Trigonal Mg2HgPAs from first principles

This crystal was modelled from Mg2ZnPAs (P3m1; itself made from Mg2ZnAs2 by substitution) by replacing Zn by Hg.

Structure relaxed by PBE in the program VASP. Also run on that structure: mBJ (VASP). Relaxed separately: the machine-learned potential PET-OMAD-S.

Computing times, on virtual CPUs of a shared server
Method | k-points | One run
PBE (VASP) | 11×11×6 | 72 s on 1 CPU
mBJ (VASP) | 11×11×6 | 12 min on 1 CPU
PET-OMAD-S | n/a | under 1 s on 1 CPU
One run is the wall time to compute the 5-atom cell from scratch, at fixed geometry with those k-points, plus any analysis of its bands, orbitals and charges, which differs between methods.

Spin-orbit coupling is left out of the properties listed below, though the crystal holds Hg. The formation energy's elemental references include orthorhombic P.

Trigonal, P3m1 (No. 156), with a = 4.233 Å, c = 6.881 Å
Mg 1a (0, 0, 0.988), 1c (2/3, 1/3, 0.641)
P 1b (1/3, 2/3, 0.777)
Hg 1b (1/3, 2/3, 0.383)
As 1c (2/3, 1/3, 0.210)

Band gap (eV): PBE gives 0.00, mBJ gives 0.36
Formation energy (eV/atom): PBE gives −0.327, PET-OMAD-S gives −0.360
Volume per atom (Å³): PBE gives 21.36, PET-OMAD-S gives 20.43
Bulk modulus (GPa): PET-OMAD-S gives 60
Harmonic-mean electron mass (m_e): mBJ gives 0.243
Harmonic-mean hole mass (m_e): mBJ gives 0.27
Shear modulus (GPa): PET-OMAD-S gives 22
Highest TO phonon at Γ (cm⁻¹): PBE gives 272, PET-OMAD-S gives 284

It has no band gap in PBE.

At 0 K, PBE finds no imaginary vibration at the zone centre, though PET-OMAD-S finds a vibration that is very soft or unstable.